Relaxed structures: Ag2SiS3

In Ag2SiS3, one Ag atom in 8 (3-fold site) was replaced by Mn, Zn or Au. All runs used one cell of 24 atoms, in which the atoms and the lattice relaxed.

Ag2SiS3 (P21/c), relaxed in PBEsol:
{"group": "P2_1/c", "cell": {"a": 6.498, "b": 6.54, "c": 13.075, "beta": 117.55}, "sites": [["Ag", "4e", 0.0128, 0.1132, 0.393], ["Ag", "4e", 0.2545, 0.5333, 0.7541], ["S", "4e", 0.051, 0.7495, 0.848], ["S", "4e", 0.3464, 0.1747, 0.0235], ["S", "4e", 0.3934, 0.6993, 0.1538], ["Si", "4e", 0.3433, 0.6564, 0.5004]]}

Mn substituting for Ag (3-fold site) in Ag2SiS3 (P21/c), 1 in 8, spin-polarized, relaxed in PBEsol:
24
Lattice="6.5631 0.0368 0.0084 0.0378 6.5133 -0.0347 0.3132 -0.06 11.5198" pbc="T T T"
Ag 5.729 2.413 1.483
S 1.587 1.83 1.772
S 5.19 4.837 1.771
Ag 3.213 3.441 2.807
Ag 0.132 0.007 2.876
S 4.727 1.611 3.936
S 1.883 5.188 4.098
Ag 4.298 5.728 4.416
S 1.286 2.021 5.551
Si 5.673 2.211 5.719
Si 1.198 4.185 5.813
S 5.598 4.373 6.037
Ag 2.418 0.779 7.396
S 4.931 1.175 7.395
S 2.216 4.811 7.572
Ag 3.839 3.086 8.646
Ag 6.574 0.19 9
S 1.661 1.858 9.742
Mn 1.31 4.175 9.706
S 5.571 4.518 9.739
S 4.753 1.102 11.282
S 2.494 5.295 11.323
Si 2.572 0.984 11.465
Si 4.704 5.432 11.451

Mn substituting for Ag (3-fold site) in Ag2SiS3 (P21/c), 1 in 8, spin-polarized, relaxed in r2SCAN:
24
Lattice="6.6802 0.0511 0.0019 0.0519 6.6453 -0.0292 0.3071 -0.0504 11.6029" pbc="T T T"
Ag 5.889 2.506 1.469
S 1.644 1.836 1.774
S 5.255 4.946 1.753
Ag 3.265 3.533 2.812
Ag 0.163 6.629 2.845
S 4.85 1.669 3.963
S 1.894 5.273 4.167
Ag 4.31 5.923 4.52
S 1.283 2.103 5.603
Si 5.787 2.275 5.737
Si 1.198 4.262 5.864
S 5.715 4.433 6.045
Ag 2.513 0.74 7.381
S 5.048 1.225 7.398
S 2.201 4.887 7.62
Ag 3.921 3.133 8.712
Ag 6.71 0.257 9.066
S 1.741 1.899 9.836
S 5.618 4.677 9.808
Mn 1.288 4.267 9.85
S 4.812 1.112 11.39
S 2.565 5.469 11.414
Si 4.779 5.574 11.528
Si 2.634 1.026 11.555

Zn substituting for Ag (3-fold site) in Ag2SiS3 (P21/c), 1 in 8, relaxed in PBEsol:
24
Lattice="6.5955 0.062 -0.0006 0.0631 6.4875 -0.0241 0.2975 -0.0396 11.5508" pbc="T T T"
Ag 5.734 2.345 1.509
S 5.28 4.805 1.745
S 1.595 1.863 1.8
Ag 3.247 3.462 2.814
Ag 0.245 6.438 2.826
S 4.774 1.614 3.902
S 1.948 5.183 4.162
Ag 4.388 5.698 4.391
S 1.313 1.989 5.571
Si 5.727 2.195 5.689
Si 1.232 4.151 5.852
S 5.661 4.349 6.052
S 4.928 1.071 7.282
Ag 2.343 0.766 7.503
S 2.293 4.761 7.607
Ag 3.935 2.913 8.678
Ag 6.485 0.45 9.119
Zn 1.228 4.415 9.685
S 5.484 4.558 9.702
S 1.677 1.989 9.78
S 4.742 1.154 11.279
Si 2.555 1.084 11.51
S 2.515 5.342 11.468
Si 4.736 5.446 11.49

Zn substituting for Ag (3-fold site) in Ag2SiS3 (P21/c), 1 in 8, relaxed in r2SCAN:
24
Lattice="6.7002 0.0944 -0.0028 0.0951 6.5809 -0.0209 0.2981 -0.0325 11.6711" pbc="T T T"
Ag 5.907 2.434 1.462
S 5.335 4.9 1.731
S 1.675 1.848 1.807
Ag 3.319 3.535 2.837
Ag 0.23 6.517 2.847
S 4.908 1.672 3.952
S 1.949 5.231 4.235
Ag 4.372 5.876 4.55
S 1.321 2.043 5.645
Si 5.84 2.252 5.741
Si 1.24 4.199 5.918
S 5.775 4.399 6.101
S 5.053 1.126 7.33
Ag 2.433 0.766 7.58
S 2.286 4.815 7.667
Ag 4.032 2.96 8.788
Ag 6.648 0.526 9.204
Zn 1.227 4.523 9.781
S 5.577 4.658 9.829
S 1.752 2.069 9.929
S 4.802 1.159 11.413
S 2.602 5.473 11.538
Si 2.621 1.12 11.629
Si 4.816 5.546 11.598

Zn substituting for Ag (3-fold site) in Ag2SiS3 (P21/c), 1 in 8, relaxed in HSE06:
24
Lattice="6.7637 0.093 -0.0161 0.0939 6.6249 -0.011 0.2776 -0.0148 11.7694" pbc="T T T"
Ag 5.918 2.501 1.495
S 1.632 1.868 1.735
S 5.315 4.956 1.795
Ag 0.319 6.507 2.779
Ag 3.288 3.431 2.953
S 4.998 1.673 3.993
S 1.983 5.233 4.286
Ag 4.397 5.938 4.564
S 1.29 2.082 5.727
Si 5.879 2.3 5.79
Si 1.234 4.235 5.969
S 5.837 4.452 6.109
S 5.072 1.236 7.409
Ag 2.479 0.786 7.609
S 2.244 4.883 7.73
Ag 4.06 3.117 8.829
Ag 6.658 0.511 9.255
Zn 1.257 4.491 9.882
S 1.776 2.038 9.961
S 5.65 4.715 9.991
S 4.804 1.171 11.546
S 2.627 5.541 11.616
Si 2.624 1.132 11.689
Si 4.837 5.609 11.735

Au substituting for Ag (3-fold site) in Ag2SiS3 (P21/c), 1 in 8, relaxed in PBEsol:
24
Lattice="6.5884 0.0095 -0.0117 0.0096 6.5717 0.013 0.2783 0.024 11.6006" pbc="T T T"
Si 2.272 1.034 0.113
Si 4.266 5.61 0.105
S 2.125 5.461 0.228
Ag 5.88 2.599 1.265
S 1.622 2.007 1.844
S 5.285 4.936 1.817
Ag 3.384 3.516 2.911
Ag 0.084 0.231 2.951
S 4.783 1.655 4.042
S 1.842 5.278 4.01
Ag 4.199 5.862 4.571
S 1.325 2.186 5.559
Si 5.752 2.296 5.811
Si 1.223 4.355 5.796
S 5.644 4.462 6.044
Ag 2.827 0.726 6.903
S 5.134 1.345 7.582
S 2.182 4.992 7.561
Ag 3.605 3.126 8.647
Ag 0.364 6.384 8.73
S 1.765 1.699 9.813
S 5.142 4.885 9.788
Au 6.83 3.381 10.063
S 4.7 1.214 11.466

Au substituting for Ag (3-fold site) in Ag2SiS3 (P21/c), 1 in 8, relaxed in r2SCAN:
24
Lattice="6.7081 0.0253 -0.0315 0.0254 6.687 0.012 0.2487 0.0233 11.683" pbc="T T T"
Si 2.323 1.057 0.091
Si 4.357 5.734 0.088
S 2.214 5.598 0.186
Ag 5.987 2.675 1.276
S 1.652 2.015 1.814
S 5.345 5.049 1.802
Ag 3.423 3.566 2.912
Ag 0.098 0.222 2.97
S 4.901 1.708 4.073
S 1.866 5.34 4.071
Ag 4.259 5.998 4.559
S 1.317 2.244 5.634
Si 5.862 2.367 5.83
Si 1.224 4.414 5.839
S 5.763 4.535 6.039
Ag 2.882 0.717 6.964
S 5.217 1.413 7.582
S 2.182 5.074 7.586
Ag 3.656 3.196 8.702
Ag 0.35 6.494 8.8
S 1.771 1.74 9.895
S 5.236 4.978 9.883
Au 6.928 3.444 10.124
S 4.724 1.224 11.559

Au substituting for Ag (3-fold site) in Ag2SiS3 (P21/c), 1 in 8, relaxed in HSE06:
24
Lattice="6.7555 0.0388 -0.0296 0.0388 6.7418 -0.0145 0.2544 -0.0231 11.8473" pbc="T T T"
Si 2.362 1.044 0.058
S 2.286 5.642 0.096
Si 4.427 5.777 0.087
Ag 6.03 2.716 1.325
S 1.635 1.952 1.79
S 5.328 5.07 1.838
Ag 0.193 0.092 2.974
Ag 3.387 3.461 2.971
S 5.02 1.697 4.099
S 1.943 5.312 4.161
Ag 4.319 6.067 4.527
S 1.311 2.263 5.777
Si 5.902 2.401 5.874
Si 1.229 4.43 5.926
S 5.814 4.567 6.025
Ag 2.898 0.668 7.072
S 5.181 1.515 7.637
S 2.097 5.142 7.697
Ag 3.681 3.366 8.828
Ag 6.983 6.704 8.827
S 1.858 1.716 10.032
S 5.388 4.981 10.071
Au 0.285 3.365 10.333
S 4.773 1.165 11.765
